Computed properties of Nb2SeS (P-6m2)

This crystal was derived from V2SeS (P-6m2; itself made from VSe by substitution) by replacing V by Nb.

How was it computed?
The geometry is from PBEsol (VASP, 500 eV cutoff) under symmetry constraints. Values from the machine-learned potential PET-MAD-S 1.6 and r2SCAN+D3(BJ)-ATM (our DFT code) follow a separate relaxation.

Computing times, on virtual CPUs of a shared Intel Xeon (Granite Rapids) server
Method | k-points | One run
PBEsol (VASP) | 13×13×6 | not given
r2SCAN+D3(BJ)-ATM (our DFT code) | 13×13×6 | 36 s on 1 CPU
PET-MAD-S 1.6 | n/a | under 1 s on 1 CPU
One run is the wall time to compute the 4-atom cell from scratch, at fixed geometry with those k-points, plus any analysis of its bands, orbitals and charges, which differs between methods.

A machine-learned potential finds that this structure, once disturbed, distorts and gains at least 54 meV per atom. The density of states is a broadened average over interpolated bands, and can be 20% or more from the value at the Fermi level itself. The formation energy's elemental references include the S8 molecule.

Where are the atoms?
The crystal is hexagonal (P-6m2). Its primitive cell in JSON:
{"lattice_angstrom": [[3.3114, 0.0, 0.0], [-1.6557, 2.8678, 0.0], [0.0, 0.0, 6.8111]], "species": ["S", "Nb", "Nb", "Se"], "fractional": [[0.6667, 0.3333, 0.5], [0.0, 0.0, 0.2669], [0.0, 0.0, 0.7331], [0.3333, 0.6667, 0.0]]}

What does the calculation predict?
Property | Method and value
Formation energy (eV/atom) | PBEsol gives −0.890, PET-MAD-S 1.6 gives −0.890, r2SCAN+D3(BJ)-ATM gives −0.933
Volume per atom (Å³) | PBEsol gives 16.17, PET-MAD-S 1.6 gives 16.59, r2SCAN+D3(BJ)-ATM gives 16.54
Bulk modulus (GPa) | PET-MAD-S 1.6 gives 147
Density of states at E_F (states/eV per atom) | PBEsol gives 0.72, r2SCAN+D3(BJ)-ATM gives 0.69

It has no band gap in PBEsol, and the states at the Fermi level are mainly Nb d.

What is known of its stability?
At 0 K, PBEsol in our DFT code finds no imaginary vibration at the zone centre, though PET-MAD-S 1.6 finds it unstable, with imaginary vibration in a supercell of 16 atoms (down to 96i cm⁻¹).